Magnetic moments of Y2Mn5Rh3 (Cmc21)

The starting structure is that of Y2Rh3Sn5 (Cmc21), with Sn replaced by Mn.

Method
VASP relaxed the atoms and the lattice in PBE, with PBE PAW potentials (Mn_pv, Y_sv, Rh_pv), a 520 eV cutoff, Gaussian smearing of 0.1 eV and 6×4×6 k-points along the computed cell's own vectors. The spins are collinear and spin–orbit coupling is left out, so no moment has an orbital part. An atom's moment is the part within a sphere round it, so the atoms' moments needn't add up to the cell's. In a test, such moments on V to Ni lay typically 0.2 to 0.4 μB from measured ordered moments. In a test, a search of spin orders like the one below ended with antiparallel spins for three in four known antiferromagnets, and with parallel ones for seven in eight ferromagnets.

Computing times, on virtual CPUs of a shared Intel Xeon server
Method | k-points | Work | Runs | Total CPU time
PBE (VASP) | 6×4×6 | 1 cell of 20 atoms, relaxed | 22 | 59 h
A total includes any relaxation, mostly from another method's geometry, and further runs for band edges, spin states, other properties or references, whose cells and meshes can differ.

The atoms moved far, or the cell changed much in shape, as it relaxed. So its bonds may not be those of the starting structure. The PBE formation energy is against the pure elements, each relaxed by the same method, and has no fitted corrections. In a test on known compounds, such values lay typically 0.05 eV per atom from measured enthalpies, and over 0.18 in one case of ten. It doesn't show whether the crystal is stable against other compounds.

Results
Net spin moment of the 20-atom cell: PBE gives 6.15 μB
Formation energy: PBE gives −0.157 eV/atom
Volume: PBE gives 16.99 Å³ per atom

In PBE the state given has antiparallel spins that don't cancel, and no gap or one of under 0.1 eV. Its spins started with sizes of 4 μB on Mn. The crystal was first relaxed from a start with parallel spins, and two other patterns of signs were then tried at that geometry. The lower lay 90 meV per atom of Mn below the first state, so it was relaxed in its turn and is the one given. The first had parallel spins, with a net moment of 38.54 μB for this cell. An order that wasn't tried may lie lower. The relaxation kept the symmetry of the atoms and their starting spins. Any distortions of under 0.02 Å were then averaged out.

Structure
The crystal is orthorhombic, Cmc21 (No. 36), with a = 4.129 Å, b = 24.067 Å, c = 6.840 Å. These and the sites are of the conventional cell, and the computed one has 20 atoms.

Element | Site | Position | Spin moment in PBE (μB)
Mn | 4a | 0, 0.2591, 0.0288 | 2.74
Mn | 4a | 0, 0.4039, 0.3441 | 3.52
Mn | 4a | 0, 0.0661, 0.5623 | −3.64
Mn | 4a | 0, 0.6889, 0.1131 | −3.40
Mn | 4a | 0, 0.1259, 0.1841 | 3.47
Y | 4a | 0, 0.5296, 0.2399 | 0.02
Y | 4a | 0, 0.1779, 0.7472 | 0.01
Rh | 4a | 0, 0.6353, 0.4549 | 0.14
Rh | 4a | 0, 0.2238, 0.3543 | 0.09
Rh | 4a | 0, 0.0393, 0.9395 | 0.15